Relaxed structures: Li2MgTl

In Li2MgTl, every Li atom was replaced by Sc or La. Each began in the structure of Li2MgTl, and the atoms and the lattice relaxed within its symmetry.

Sc2MgTl (Fm-3m), relaxed in PBEsol (Quantum ESPRESSO):
{"group": "Fm-3m", "cell": {"a": 7.051}, "sites": [["Mg", "4a", 0, 0, 0], ["Sc", "8c", 0.25, 0.25, 0.25], ["Tl", "4b", 0, 0, 0.5]]}

La2MgTl (Fm-3m), relaxed in PBEsol (Quantum ESPRESSO):
{"group": "Fm-3m", "cell": {"a": 7.813}, "sites": [["La", "8c", 0.25, 0.25, 0.25], ["Mg", "4a", 0, 0, 0], ["Tl", "4b", 0, 0, 0.5]]}

Sc2MgTl (Fm-3m), held on the lattice of Li2MgTl, relaxed in PBEsol (Quantum ESPRESSO):
{"group": "Fm-3m", "cell": {"a": 6.66}, "sites": [["Mg", "4a", 0, 0, 0], ["Sc", "8c", 0.25, 0.25, 0.25], ["Tl", "4b", 0, 0, 0.5]]}
